Computed properties of Lu5IrIn4 (P4/mmm)

Lu5IrIn4 was derived from Sc5IrIn4 (P4/mmm) by replacing Sc by Lu.

How was it computed?
We optimised the atoms and lattice with plane-wave r2SCAN in VASP, keeping the symmetry. For comparison we relaxed it with PBEsol (VASP) and the machine-learned potential PET-OMat-S.

Computing times, on virtual CPUs of a shared Intel Xeon server
Method | k-points | One run
r2SCAN (VASP) | 10×10×2 | 3.3 min on 16 CPUs
PBEsol (VASP) | 10×10×2 | 2 min on 16 CPUs
MS0 (VASP) | 10×10×2 | 4.9 min on 8 CPUs
PET-OMat-S | n/a | under 1 s on 1 CPU
One run is the wall time to compute the 10-atom cell from scratch, at fixed geometry with those k-points, plus any analysis of its bands, orbitals and charges, which differs between methods.

The density of states is a broadened average over interpolated bands, and can be 20% or more from the value at the Fermi level itself.

Where are the atoms?
The crystal is tetragonal, P4/mmm (No. 123), with a = 3.363 Å, c = 20.903 Å. Its sites are Lu 1a (0, 0, 0), 2g (0, 0, 0.2082), 2g (0, 0, 0.4216); In 2h (1/2, 1/2, 0.1042), 2h (1/2, 1/2, 0.3116); Ir 1d (1/2, 1/2, 1/2).

What is known of its stability?
At 0 K, PET-OMat-S finds no imaginary vibration in a supercell of 40 atoms.

What does the calculation predict?
Property | Method and value
Formation energy (eV/atom) | r2SCAN gives −0.631, PBEsol gives −0.546, PET-OMat-S gives −0.544
Volume per atom (Å³) | r2SCAN gives 23.64, PBEsol gives 22.92, PET-OMat-S gives 23.89
Bulk modulus (GPa) | PET-OMat-S gives 67
Density of states at E_F (states/eV per atom) | r2SCAN gives 0.58, PBEsol gives 0.66

It has no band gap in r2SCAN.